Relaxed structures: Y2AuO2

In Y2AuO2, every Y atom was replaced by Sc, La or Lu. Each began in the structure of Y2AuO2, and the atoms and the lattice relaxed within its symmetry.

Y2AuO2 (I4/mmm), relaxed in PBEsol (our DFT code):
{"group": "I4/mmm", "cell": {"a": 3.833, "c": 11.782}, "sites": [["Au", "2a", 0, 0, 0], ["O", "4d", 0, 0.5, 0.25], ["Y", "4e", 0, 0, 0.3431]]}

Y2AuO2 (I4/mmm), relaxed in optB88-vdW (VASP):
{"group": "I4/mmm", "cell": {"a": 3.876, "c": 11.862}, "sites": [["Au", "2a", 0, 0, 0], ["O", "4d", 0, 0.5, 0.25], ["Y", "4e", 0, 0, 0.343]]}

Y2AuO2 (I4/mmm), relaxed in r2SCAN+rVV10 (VASP):
{"group": "I4/mmm", "cell": {"a": 3.853, "c": 11.825}, "sites": [["Au", "2a", 0, 0, 0], ["O", "4d", 0, 0.5, 0.25], ["Y", "4e", 0, 0, 0.3432]]}

Y2AuO2 (I4/mmm), relaxed in OFR2 (VASP):
{"group": "I4/mmm", "cell": {"a": 3.839, "c": 11.775}, "sites": [["Au", "2a", 0, 0, 0], ["O", "4d", 0, 0.5, 0.25], ["Y", "4e", 0, 0, 0.3432]]}

Sc2AuO2 (I4/mmm), relaxed in PBEsol (our DFT code):
{"group": "I4/mmm", "cell": {"a": 3.614, "c": 10.971}, "sites": [["Au", "2a", 0, 0, 0], ["O", "4d", 0, 0.5, 0.25], ["Sc", "4e", 0, 0, 0.3402]]}

Sc2AuO2 (I4/mmm), relaxed in optB88-vdW (VASP):
{"group": "I4/mmm", "cell": {"a": 3.657, "c": 11.06}, "sites": [["Au", "2a", 0, 0, 0], ["O", "4d", 0, 0.5, 0.25], ["Sc", "4e", 0, 0, 0.3402]]}

Sc2AuO2 (I4/mmm), relaxed in r2SCAN+rVV10 (VASP):
{"group": "I4/mmm", "cell": {"a": 3.638, "c": 11.016}, "sites": [["Au", "2a", 0, 0, 0], ["O", "4d", 0, 0.5, 0.25], ["Sc", "4e", 0, 0, 0.3407]]}

Sc2AuO2 (I4/mmm), relaxed in OFR2 (VASP):
{"group": "I4/mmm", "cell": {"a": 3.625, "c": 10.974}, "sites": [["Au", "2a", 0, 0, 0], ["O", "4d", 0, 0.5, 0.25], ["Sc", "4e", 0, 0, 0.3408]]}

La2AuO2 (I4/mmm), relaxed in PBEsol (our DFT code):
{"group": "I4/mmm", "cell": {"a": 4.032, "c": 12.601}, "sites": [["Au", "2a", 0, 0, 0], ["La", "4e", 0, 0, 0.3463], ["O", "4d", 0, 0.5, 0.25]]}

La2AuO2 (I4/mmm), relaxed in optB88-vdW (VASP):
{"group": "I4/mmm", "cell": {"a": 4.083, "c": 12.702}, "sites": [["Au", "2a", 0, 0, 0], ["La", "4e", 0, 0, 0.3461], ["O", "4d", 0, 0.5, 0.25]]}

La2AuO2 (I4/mmm), relaxed in r2SCAN+rVV10 (VASP):
{"group": "I4/mmm", "cell": {"a": 4.06, "c": 12.653}, "sites": [["Au", "2a", 0, 0, 0], ["La", "4e", 0, 0, 0.3462], ["O", "4d", 0, 0.5, 0.25]]}

La2AuO2 (I4/mmm), relaxed in OFR2 (VASP):
{"group": "I4/mmm", "cell": {"a": 4.039, "c": 12.591}, "sites": [["Au", "2a", 0, 0, 0], ["La", "4e", 0, 0, 0.3462], ["O", "4d", 0, 0.5, 0.25]]}

Lu2AuO2 (I4/mmm), relaxed in PBEsol (our DFT code):
{"group": "I4/mmm", "cell": {"a": 3.758, "c": 11.485}, "sites": [["Au", "2a", 0, 0, 0], ["Lu", "4e", 0, 0, 0.3438], ["O", "4d", 0, 0.5, 0.25]]}

Lu2AuO2 (I4/mmm), relaxed in optB88-vdW (VASP):
{"group": "I4/mmm", "cell": {"a": 3.805, "c": 11.584}, "sites": [["Au", "2a", 0, 0, 0], ["Lu", "4e", 0, 0, 0.3438], ["O", "4d", 0, 0.5, 0.25]]}

Lu2AuO2 (I4/mmm), relaxed in r2SCAN+rVV10 (VASP):
{"group": "I4/mmm", "cell": {"a": 3.777, "c": 11.519}, "sites": [["Au", "2a", 0, 0, 0], ["Lu", "4e", 0, 0, 0.3443], ["O", "4d", 0, 0.5, 0.25]]}

Lu2AuO2 (I4/mmm), relaxed in OFR2 (VASP):
{"group": "I4/mmm", "cell": {"a": 3.762, "c": 11.469}, "sites": [["Au", "2a", 0, 0, 0], ["Lu", "4e", 0, 0, 0.3443], ["O", "4d", 0, 0.5, 0.25]]}

La2AuO2 (I4/mmm), held on the lattice of Y2AuO2, relaxed in r2SCAN (our DFT code):
{"group": "I4/mmm", "cell": {"a": 3.866, "c": 11.898}, "sites": [["Au", "2a", 0, 0, 0], ["La", "4e", 0, 0, 0.3548], ["O", "4d", 0, 0.5, 0.25]]}

La2AuO2 (I4/mmm), held on the lattice of Y2AuO2, relaxed in PBEsol (our DFT code):
{"group": "I4/mmm", "cell": {"a": 3.833, "c": 11.782}, "sites": [["Au", "2a", 0, 0, 0], ["La", "4e", 0, 0, 0.3556], ["O", "4d", 0, 0.5, 0.25]]}

La2AuO2 (I4/mmm), held on the lattice of Y2AuO2, relaxed in optB88-vdW (VASP):
{"group": "I4/mmm", "cell": {"a": 3.876, "c": 11.862}, "sites": [["Au", "2a", 0, 0, 0], ["La", "4e", 0, 0, 0.3551], ["O", "4d", 0, 0.5, 0.25]]}

La2AuO2 (I4/mmm), held on the lattice of Y2AuO2, relaxed in r2SCAN+rVV10 (VASP):
{"group": "I4/mmm", "cell": {"a": 3.853, "c": 11.826}, "sites": [["Au", "2a", 0, 0, 0], ["La", "4e", 0, 0, 0.3554], ["O", "4d", 0, 0.5, 0.25]]}

La2AuO2 (I4/mmm), held on the lattice of Y2AuO2, relaxed in OFR2 (VASP):
{"group": "I4/mmm", "cell": {"a": 3.839, "c": 11.775}, "sites": [["Au", "2a", 0, 0, 0], ["La", "4e", 0, 0, 0.3554], ["O", "4d", 0, 0.5, 0.25]]}
